Relaxed structures: Au2CuSn

In Au2CuSn at 0.5 GPa, every Cu atom was replaced by Co, Ni, Pd or Ag. Each began in the structure of Au2CuSn, and the atoms and the lattice relaxed at 0.5 GPa within its symmetry.

Au2CuSn (C2/m), at 0.5 GPa, relaxed in PBEsol (VASP):
{"group": "C2/m", "cell": {"a": 4.554, "b": 4.575, "c": 6.649, "beta": 90.04}, "sites": [["Au", "4i", 0.0001, 0, 0.7114], ["Cu", "2d", 0, 0.5, 0.5], ["Sn", "2b", 0, 0.5, 0]]}

Au2CuSn (started in C2/m), at 0.5 GPa, relaxed in PBE (SIESTA):
{"group": "Cmmm", "cell": {"a": 4.638, "b": 4.656, "c": 6.86}, "sites": [["Au", "4k", 0, 0, 0.2887], ["Cu", "2c", 0, 0.5, 0.5], ["Sn", "2b", 0, 0.5, 0]]}

Au2CoSn (C2/m), at 0.5 GPa, spin-polarized, relaxed in PBEsol (VASP):
{"group": "C2/m", "cell": {"a": 4.463, "b": 4.468, "c": 6.893, "beta": 90.04}, "sites": [["Au", "4i", 0.0001, 0, 0.7084], ["Co", "2d", 0, 0.5, 0.5], ["Sn", "2b", 0, 0.5, 0]]}

Au2CoSn (C2/m), at 0.5 GPa, spin-polarized, relaxed in PBE (SIESTA) (doubtful: it relaxed to a cell whose proportions differ from the given one's by over 8%):
{"group": "C2/m", "cell": {"a": 4.443, "b": 4.439, "c": 7.509, "beta": 90.1}, "sites": [["Au", "4i", 0.0006, 0, 0.7052], ["Co", "2d", 0, 0.5, 0.5], ["Sn", "2b", 0, 0.5, 0]]}

Au2NiSn (C2/m), at 0.5 GPa, relaxed in PBEsol (VASP):
{"group": "C2/m", "cell": {"a": 4.581, "b": 4.588, "c": 6.425, "beta": 90.03}, "sites": [["Au", "4i", 0, 0, 0.7146], ["Ni", "2d", 0, 0.5, 0.5], ["Sn", "2b", 0, 0.5, 0]]}

Au2NiSn (C2/m), at 0.5 GPa, relaxed in PBE (SIESTA) (doubtful: it relaxed to a cell whose proportions differ from the given one's by over 8%):
{"group": "C2/m", "cell": {"a": 4.53, "b": 4.518, "c": 7.106, "beta": 90.13}, "sites": [["Au", "4i", 0.0002, 0, 0.7066], ["Ni", "2d", 0, 0.5, 0.5], ["Sn", "2b", 0, 0.5, 0]]}

Au2PdSn (C2/m), at 0.5 GPa, relaxed in PBEsol (VASP):
{"group": "C2/m", "cell": {"a": 5.097, "b": 5.089, "c": 5.519, "beta": 90.26}, "sites": [["Au", "4i", 0.0004, 0, 0.7433], ["Pd", "2d", 0, 0.5, 0.5], ["Sn", "2b", 0, 0.5, 0]]}

Au2PdSn (C2/m), at 0.5 GPa, relaxed in PBE (SIESTA):
{"group": "C2/m", "cell": {"a": 5.167, "b": 5.153, "c": 5.73, "beta": 90.18}, "sites": [["Au", "4i", 0.0003, 0, 0.74], ["Pd", "2d", 0, 0.5, 0.5], ["Sn", "2b", 0, 0.5, 0]]}

Au2AgSn (C2/m), at 0.5 GPa, relaxed in PBEsol (VASP):
{"group": "C2/m", "cell": {"a": 5.087, "b": 5.087, "c": 5.748, "beta": 90.09}, "sites": [["Ag", "2d", 0, 0.5, 0.5], ["Au", "4i", 0.0005, 0, 0.2581], ["Sn", "2b", 0, 0.5, 0]]}
